Relaxed structures: Fe13Ge3

A uniaxial stress strained Fe13Ge3 along [111]. Positive strain is tensile. The atoms and the rest of the lattice relaxed, so that the only stress is the imposed one.

Fe13Ge3 (Pm-3m), -3% uniaxial strain along [111], spin-polarized, relaxed in PBEsol:
{"group": "R-3m", "cell": {"a": 8.005, "c": 9.454}, "sites": [["Fe", "3a", 0, 0, 0], ["Fe", "3b", 0, 0, 0.5], ["Fe", "6c", 0, 0, 0.2527], ["Fe", "9e", 0, 0.5, 0], ["Fe", "18h", 0.0031, 0.5015, 0.2492], ["Ge", "9d", 0, 0.5, 0.5]]}

Fe13Ge3 (Pm-3m), -3% uniaxial strain along [111], spin-polarized, relaxed in HSE06 (doubtful):
{"group": "R-3m", "cell": {"a": 8.37, "c": 9.875}, "sites": [["Fe", "3a", 0, 0, 0], ["Fe", "3b", 0, 0, 0.5], ["Fe", "6c", 0, 0, 0.2538], ["Fe", "9e", 0, 0.5, 0], ["Fe", "18h", 0.0063, 0.5031, 0.2486], ["Ge", "9d", 0, 0.5, 0.5]]}

Fe13Ge3 (Pm-3m), -1.5% uniaxial strain along [111], spin-polarized, relaxed in PBEsol:
{"group": "R-3m", "cell": {"a": 7.981, "c": 9.6}, "sites": [["Fe", "3a", 0, 0, 0], ["Fe", "3b", 0, 0, 0.5], ["Fe", "6c", 0, 0, 0.2525], ["Fe", "9e", 0, 0.5, 0], ["Fe", "18h", 0.003, 0.5015, 0.2492], ["Ge", "9d", 0, 0.5, 0.5]]}

Fe13Ge3 (Pm-3m), -1.5% uniaxial strain along [111], spin-polarized, relaxed in HSE06 (doubtful):
{"group": "R-3m", "cell": {"a": 8.338, "c": 10.028}, "sites": [["Fe", "3a", 0, 0, 0], ["Fe", "3b", 0, 0, 0.5], ["Fe", "6c", 0, 0, 0.2546], ["Fe", "9e", 0, 0.5, 0], ["Fe", "18h", 0.0065, 0.5033, 0.248], ["Ge", "9d", 0, 0.5, 0.5]]}

Fe13Ge3 (Pm-3m), +1.5% uniaxial strain along [111], spin-polarized, relaxed in PBEsol:
{"group": "R-3m", "cell": {"a": 7.934, "c": 9.892}, "sites": [["Fe", "3a", 0, 0, 0], ["Fe", "3b", 0, 0, 0.5], ["Fe", "6c", 0, 0, 0.2521], ["Fe", "9e", 0, 0.5, 0], ["Fe", "18h", 0.0031, 0.5016, 0.2492], ["Ge", "9d", 0, 0.5, 0.5]]}

Fe13Ge3 (Pm-3m), +1.5% uniaxial strain along [111], spin-polarized, relaxed in HSE06 (doubtful):
{"group": "R-3m", "cell": {"a": 8.268, "c": 10.333}, "sites": [["Fe", "3a", 0, 0, 0], ["Fe", "3b", 0, 0, 0.5], ["Fe", "6c", 0, 0, 0.2548], ["Fe", "9e", 0, 0.5, 0], ["Fe", "18h", 0.0082, 0.5041, 0.2497], ["Ge", "9d", 0, 0.5, 0.5]]}

Fe13Ge3 (Pm-3m), +3% uniaxial strain along [111], spin-polarized, relaxed in PBEsol:
{"group": "R-3m", "cell": {"a": 7.91, "c": 10.038}, "sites": [["Fe", "3a", 0, 0, 0], ["Fe", "3b", 0, 0, 0.5], ["Fe", "6c", 0, 0, 0.2519], ["Fe", "9e", 0, 0.5, 0], ["Fe", "18h", 0.0033, 0.5016, 0.2492], ["Ge", "9d", 0, 0.5, 0.5]]}

Fe13Ge3 (Pm-3m), +3% uniaxial strain along [111], spin-polarized, relaxed in HSE06 (doubtful):
{"group": "R-3m", "cell": {"a": 8.238, "c": 10.486}, "sites": [["Fe", "3a", 0, 0, 0], ["Fe", "3b", 0, 0, 0.5], ["Fe", "6c", 0, 0, 0.2538], ["Fe", "9e", 0, 0.5, 0], ["Fe", "18h", 0.009, 0.5045, 0.2504], ["Ge", "9d", 0, 0.5, 0.5]]}

Fe13Ge3 (Pm-3m), +3% uniaxial strain along [111], other dimensions held, spin-polarized, relaxed in PBEsol:
{"group": "R-3m", "cell": {"a": 7.958, "c": 10.038}, "sites": [["Fe", "3a", 0, 0, 0], ["Fe", "3b", 0, 0, 0.5], ["Fe", "6c", 0, 0, 0.2521], ["Fe", "9e", 0, 0.5, 0], ["Fe", "18h", 0.0033, 0.5017, 0.2491], ["Ge", "9d", 0, 0.5, 0.5]]}

Fe13Ge3 (Pm-3m), +3% uniaxial strain along [111], other dimensions held, spin-polarized, relaxed in HSE06 (doubtful):
{"group": "R-3m", "cell": {"a": 8.312, "c": 10.486}, "sites": [["Fe", "3a", 0, 0, 0], ["Fe", "3b", 0, 0, 0.5], ["Fe", "6c", 0, 0, 0.2534], ["Fe", "9e", 0, 0.5, 0], ["Fe", "18h", 0.0097, 0.5048, 0.2502], ["Ge", "9d", 0, 0.5, 0.5]]}
